Mg8Hf3ZrPb4 (I4/mmm)

Mg8Hf3ZrPb4 was modelled from Mg2HfIn (P4/mmm) by replacing In by Pb, then replacing 25% of the Hf by Zr in an ordered pattern.

Structure relaxed by r2SCAN in our DFT code. Relaxed separately: the hybrid HSE06 (our DFT code), PBEsol (our DFT code) and the machine-learned potential PET-MAD-S 1.6.

Computing times, on virtual CPUs of a shared AMD EPYC server
Method | k-points | One run
r2SCAN (our DFT code) | 5×5×5 | 88 s on 1 CPU
r2SCAN (VASP) | 5×5×5 | not given
PBEsol (our DFT code) | 5×5×5 | 52 s on 1 CPU
HISS (our DFT code) | 5×5×5 | 68 s on 12 CPUs
HSE06 (our DFT code) | 5×5×5 | 65 s on 12 CPUs
PET-MAD-S 1.6 | n/a | under 1 s on 1 CPU
One run is the wall time to compute the 16-atom cell from scratch, at fixed geometry with those k-points, plus any analysis of its bands, orbitals and charges, which differs between methods.

HSE06 tends to make a metal's bands too wide and its moments too large, so a GGA is often nearer to measurement. The density of states is a broadened average over interpolated bands, and can be 20% or more from the value at the Fermi level itself. The k-mesh alone can make changes of about 3% in the density of states, so its trend here is hardly resolved.

Tetragonal, I4/mmm (No. 139), with a = 8.794 Å, c = 9.011 Å
Mg 16n (0, 0.250, 0.250)
Pb 8h (0.251, 0.251, 0)
Zr 2a (0, 0, 0)
Hf 2b (0, 0, 1/2), 4c (0, 1/2, 0)

Property | r2SCAN | HSE06 | PBEsol | PET-MAD-S 1.6
Formation energy (eV/atom) | −0.072 | −0.068 | −0.055 | −0.074
Volume per atom (Å³) | 21.78 | 21.77 | 21.44 | 22.14
Bulk modulus (GPa) | n/a | n/a | 68 | 60
Density of states within 0.4 eV of E_F (states/eV per atom) | 0.45 | 0.39 | 0.50 | n/a
Shear modulus (GPa) | n/a | n/a | 44 | 37
Debye temperature from elasticity (K) | n/a | n/a | 280 | 258

It has no band gap in r2SCAN. It has none in HISS or HSE06 either.

At 0 K, PBEsol finds no imaginary vibration at the zone centre.